Relaxed structures: HgSbSeS2

Biaxial strain was applied to a sheet of HgSbSeS2 in its plane. Positive strain is tensile. Only the atoms relaxed in the strained cells.

A sheet of HgSbSeS2, +0.8% biaxial strain in its plane, relaxed in PBEsol (VASP):
10
Lattice="6.5762 0.0174 0 -3.1415 5.7187 0 0 0 18.2965" pbc="T T F"
Se 4.045 4.086 6.513
S 1.063 5.569 7.394
S 1.145 2.296 7.731
Sb 1.885 0.034 7.806
Hg 5.049 2.127 7.958
Hg 1.54 2.85 10.338
Sb -1.872 4.926 10.49
S -1.132 2.664 10.566
S 2.385 5.127 10.903
Se 2.545 0.891 11.784

A sheet of HgSbSeS2, +1.6% biaxial strain in its plane, relaxed in PBEsol (VASP):
10
Lattice="6.6284 0.0176 0 -3.1665 5.764 0 0 0 18.2965" pbc="T T F"
Se 4.095 4.111 6.523
S 1.052 5.642 7.411
S 1.132 2.285 7.726
Sb 1.896 0.031 7.807
Hg 5.061 2.153 7.999
Hg 1.581 2.864 10.297
Sb -1.882 4.968 10.489
S -1.118 2.714 10.571
S 2.423 5.139 10.885
Se 2.546 0.905 11.773

A sheet of HgSbSeS2, +3.2% biaxial strain in its plane, relaxed in PBEsol (VASP) (doubtful):
10
Lattice="6.7328 0.0179 0 -3.2163 5.8548 0 0 0 18.2965" pbc="T T F"
Se 4.241 4.174 6.514
S 1.044 5.8 7.45
S 1.119 2.268 7.724
Sb 1.931 0.032 7.812
Hg 5.092 2.22 8.064
Hg 1.655 2.875 10.232
Sb -1.917 5.045 10.484
S -1.105 2.81 10.573
S 2.486 5.15 10.847
Se 2.506 0.922 11.782
